Relaxed structures: In5GaP4Sb2

A uniaxial stress strained In5GaP4Sb2 along [010]. Positive strain is tensile. Indices refer to the conventional cell of the ordered crystal (C222). On the tetragonal axes of the simpler crystal in which Ga and In aren't told apart, [010] is of the type <001>. The atoms and the rest of the lattice relaxed, so that the only stress is the imposed one.

In5GaP4Sb2 (C222), relaxed in PBEsol (our DFT code):
{"group": "C222", "cell": {"a": 6.011, "b": 18.058, "c": 6.015}, "sites": [["Ga", "2d", 0, 0, 0.5], ["In", "2b", 0, 0.5, 0], ["In", "4g", 0, 0.1511, 0], ["In", "4h", 0, 0.346, 0.5], ["P", "8l", 0.2389, 0.0729, 0.7366], ["Sb", "4k", 0.25, 0.25, 0.2437]]}

In5GaP4Sb2 (C222), relaxed in SG4 (VASP):
{"group": "C222", "cell": {"a": 6.006, "b": 17.985, "c": 6.009}, "sites": [["Ga", "2d", 0, 0, 0.5], ["In", "2b", 0, 0.5, 0], ["In", "4g", 0, 0.1507, 0], ["In", "4h", 0, 0.3461, 0.5], ["P", "8l", 0.2388, 0.0727, 0.7362], ["Sb", "4k", 0.25, 0.25, 0.243]]}

In5GaP4Sb2 (C222), relaxed in LDA (SIESTA):
{"group": "C222", "cell": {"a": 5.99, "b": 17.972, "c": 5.991}, "sites": [["Ga", "2d", 0, 0, 0.5], ["In", "2b", 0, 0.5, 0], ["In", "4g", 0, 0.1517, 0], ["In", "4h", 0, 0.3455, 0.5], ["P", "8l", 0.2392, 0.0733, 0.737], ["Sb", "4k", 0.25, 0.25, 0.2439]]}

In5GaP4Sb2 (C222), -0.5% uniaxial strain along [010], relaxed in HSE06 (our DFT code):
{"group": "C222", "cell": {"a": 6.047, "b": 18.036, "c": 6.047}, "sites": [["Ga", "2d", 0, 0, 0.5], ["In", "2b", 0, 0.5, 0], ["In", "4g", 0, 0.1517, 0], ["In", "4h", 0, 0.3458, 0.5], ["P", "8l", 0.2391, 0.0732, 0.7373], ["Sb", "4k", 0.25, 0.25, 0.2445]]}

In5GaP4Sb2 (C222), -0.5% uniaxial strain along [010], relaxed in PBEsol (our DFT code):
{"group": "C222", "cell": {"a": 6.021, "b": 17.968, "c": 6.025}, "sites": [["Ga", "2d", 0, 0, 0.5], ["In", "2b", 0, 0.5, 0], ["In", "4g", 0, 0.1511, 0], ["In", "4h", 0, 0.346, 0.5], ["P", "8l", 0.2389, 0.0729, 0.7366], ["Sb", "4k", 0.25, 0.25, 0.2438]]}

In5GaP4Sb2 (C222), -0.5% uniaxial strain along [010], relaxed in r2SCAN (our DFT code):
{"group": "C222", "cell": {"a": 6.053, "b": 18.037, "c": 6.054}, "sites": [["Ga", "2d", 0, 0, 0.5], ["In", "2b", 0, 0.5, 0], ["In", "4g", 0, 0.1514, 0], ["In", "4h", 0, 0.3459, 0.5], ["P", "8l", 0.2385, 0.0728, 0.7365], ["Sb", "4k", 0.25, 0.25, 0.2441]]}

In5GaP4Sb2 (C222), -0.5% uniaxial strain along [010], relaxed in SG4 (VASP):
{"group": "C222", "cell": {"a": 6.016, "b": 17.903, "c": 6.018}, "sites": [["Ga", "2d", 0, 0, 0.5], ["In", "2b", 0, 0.5, 0], ["In", "4g", 0, 0.1506, 0], ["In", "4h", 0, 0.3462, 0.5], ["P", "8l", 0.2388, 0.0726, 0.7362], ["Sb", "4k", 0.25, 0.25, 0.2431]]}

In5GaP4Sb2 (C222), -0.5% uniaxial strain along [010], relaxed in LDA (SIESTA):
{"group": "C222", "cell": {"a": 6.0, "b": 17.882, "c": 6.001}, "sites": [["Ga", "2d", 0, 0, 0.5], ["In", "2b", 0, 0.5, 0], ["In", "4g", 0, 0.1516, 0], ["In", "4h", 0, 0.3456, 0.5], ["P", "8l", 0.2392, 0.0732, 0.737], ["Sb", "4k", 0.25, 0.25, 0.2439]]}

In5GaP4Sb2 (C222), +0.5% uniaxial strain along [010], relaxed in HSE06 (our DFT code):
{"group": "C222", "cell": {"a": 6.027, "b": 18.217, "c": 6.027}, "sites": [["Ga", "2d", 0, 0, 0.5], ["In", "2b", 0, 0.5, 0], ["In", "4g", 0, 0.1519, 0], ["In", "4h", 0, 0.3457, 0.5], ["P", "8l", 0.2391, 0.0733, 0.7373], ["Sb", "4k", 0.25, 0.25, 0.2446]]}

In5GaP4Sb2 (C222), +0.5% uniaxial strain along [010], relaxed in PBEsol (our DFT code):
{"group": "C222", "cell": {"a": 6.001, "b": 18.148, "c": 6.005}, "sites": [["Ga", "2d", 0, 0, 0.5], ["In", "2b", 0, 0.5, 0], ["In", "4g", 0, 0.1512, 0], ["In", "4h", 0, 0.3459, 0.5], ["P", "8l", 0.2389, 0.073, 0.7366], ["Sb", "4k", 0.25, 0.25, 0.2437]]}

In5GaP4Sb2 (C222), +0.5% uniaxial strain along [010], relaxed in r2SCAN (our DFT code):
{"group": "C222", "cell": {"a": 6.032, "b": 18.218, "c": 6.033}, "sites": [["Ga", "2d", 0, 0, 0.5], ["In", "2b", 0, 0.5, 0], ["In", "4g", 0, 0.1516, 0], ["In", "4h", 0, 0.3458, 0.5], ["P", "8l", 0.2385, 0.073, 0.7365], ["Sb", "4k", 0.25, 0.25, 0.2441]]}

In5GaP4Sb2 (C222), +0.5% uniaxial strain along [010], relaxed in SG4 (VASP):
{"group": "C222", "cell": {"a": 5.994, "b": 18.083, "c": 5.998}, "sites": [["Ga", "2d", 0, 0, 0.5], ["In", "2b", 0, 0.5, 0], ["In", "4g", 0, 0.1508, 0], ["In", "4h", 0, 0.3461, 0.5], ["P", "8l", 0.2387, 0.0727, 0.7363], ["Sb", "4k", 0.25, 0.25, 0.2433]]}

In5GaP4Sb2 (C222), +0.5% uniaxial strain along [010], relaxed in LDA (SIESTA):
{"group": "C222", "cell": {"a": 5.98, "b": 18.061, "c": 5.982}, "sites": [["Ga", "2d", 0, 0, 0.5], ["In", "2b", 0, 0.5, 0], ["In", "4g", 0, 0.1517, 0], ["In", "4h", 0, 0.3455, 0.5], ["P", "8l", 0.2392, 0.0733, 0.737], ["Sb", "4k", 0.25, 0.25, 0.2439]]}

In5GaP4Sb2 (C222), +1% uniaxial strain along [010], relaxed in HSE06 (our DFT code):
{"group": "C222", "cell": {"a": 6.017, "b": 18.308, "c": 6.017}, "sites": [["Ga", "2d", 0, 0, 0.5], ["In", "2b", 0, 0.5, 0], ["In", "4g", 0, 0.152, 0], ["In", "4h", 0, 0.3457, 0.5], ["P", "8l", 0.2391, 0.0733, 0.7373], ["Sb", "4k", 0.25, 0.25, 0.2446]]}

In5GaP4Sb2 (C222), +1% uniaxial strain along [010], relaxed in PBEsol (our DFT code):
{"group": "C222", "cell": {"a": 5.991, "b": 18.239, "c": 5.994}, "sites": [["Ga", "2d", 0, 0, 0.5], ["In", "2b", 0, 0.5, 0], ["In", "4g", 0, 0.1513, 0], ["In", "4h", 0, 0.3459, 0.5], ["P", "8l", 0.2389, 0.0731, 0.7366], ["Sb", "4k", 0.25, 0.25, 0.2437]]}

In5GaP4Sb2 (C222), +1% uniaxial strain along [010], relaxed in r2SCAN (our DFT code):
{"group": "C222", "cell": {"a": 6.022, "b": 18.309, "c": 6.023}, "sites": [["Ga", "2d", 0, 0, 0.5], ["In", "2b", 0, 0.5, 0], ["In", "4g", 0, 0.1517, 0], ["In", "4h", 0, 0.3458, 0.5], ["P", "8l", 0.2385, 0.073, 0.7365], ["Sb", "4k", 0.25, 0.25, 0.2442]]}

In5GaP4Sb2 (C222), +1% uniaxial strain along [010], relaxed in SG4 (VASP):
{"group": "C222", "cell": {"a": 5.984, "b": 18.173, "c": 5.989}, "sites": [["Ga", "2d", 0, 0, 0.5], ["In", "2b", 0, 0.5, 0], ["In", "4g", 0, 0.1509, 0], ["In", "4h", 0, 0.3461, 0.5], ["P", "8l", 0.2387, 0.0728, 0.7363], ["Sb", "4k", 0.25, 0.25, 0.2433]]}

In5GaP4Sb2 (C222), +1% uniaxial strain along [010], relaxed in LDA (SIESTA):
{"group": "C222", "cell": {"a": 5.971, "b": 18.151, "c": 5.973}, "sites": [["Ga", "2d", 0, 0, 0.5], ["In", "2b", 0, 0.5, 0], ["In", "4g", 0, 0.1518, 0], ["In", "4h", 0, 0.3455, 0.5], ["P", "8l", 0.2392, 0.0734, 0.737], ["Sb", "4k", 0.25, 0.25, 0.2439]]}

In5GaP4Sb2 (C222), +1% uniaxial strain along [010], other dimensions held, relaxed in HSE06 (our DFT code):
{"group": "C222", "cell": {"a": 6.037, "b": 18.308, "c": 6.037}, "sites": [["Ga", "2d", 0, 0, 0.5], ["In", "2b", 0, 0.5, 0], ["In", "4g", 0, 0.152, 0], ["In", "4h", 0, 0.3457, 0.5], ["P", "8l", 0.2391, 0.0733, 0.7374], ["Sb", "4k", 0.25, 0.25, 0.2447]]}

In5GaP4Sb2 (C222), +1% uniaxial strain along [010], other dimensions held, relaxed in PBEsol (our DFT code):
{"group": "C222", "cell": {"a": 6.011, "b": 18.239, "c": 6.015}, "sites": [["Ga", "2d", 0, 0, 0.5], ["In", "2b", 0, 0.5, 0], ["In", "4g", 0, 0.1514, 0], ["In", "4h", 0, 0.3459, 0.5], ["P", "8l", 0.2388, 0.073, 0.7367], ["Sb", "4k", 0.25, 0.25, 0.2439]]}

In5GaP4Sb2 (C222), +1% uniaxial strain along [010], other dimensions held, relaxed in r2SCAN (our DFT code):
{"group": "C222", "cell": {"a": 6.043, "b": 18.309, "c": 6.043}, "sites": [["Ga", "2d", 0, 0, 0.5], ["In", "2b", 0, 0.5, 0], ["In", "4g", 0, 0.1517, 0], ["In", "4h", 0, 0.3458, 0.5], ["P", "8l", 0.2385, 0.073, 0.7366], ["Sb", "4k", 0.25, 0.25, 0.2443]]}

In5GaP4Sb2 (C222), +1% uniaxial strain along [010], other dimensions held, relaxed in SG4 (VASP):
{"group": "C222", "cell": {"a": 6.005, "b": 18.173, "c": 6.007}, "sites": [["Ga", "2d", 0, 0, 0.5], ["In", "2b", 0, 0.5, 0], ["In", "4g", 0, 0.1509, 0], ["In", "4h", 0, 0.3462, 0.5], ["P", "8l", 0.2387, 0.0728, 0.7364], ["Sb", "4k", 0.25, 0.25, 0.2435]]}

In5GaP4Sb2 (C222), +1% uniaxial strain along [010], other dimensions held, relaxed in LDA (SIESTA):
{"group": "C222", "cell": {"a": 5.99, "b": 18.151, "c": 5.992}, "sites": [["Ga", "2d", 0, 0, 0.5], ["In", "2b", 0, 0.5, 0], ["In", "4g", 0, 0.1518, 0], ["In", "4h", 0, 0.3455, 0.5], ["P", "8l", 0.2392, 0.0734, 0.7371], ["Sb", "4k", 0.25, 0.25, 0.2441]]}
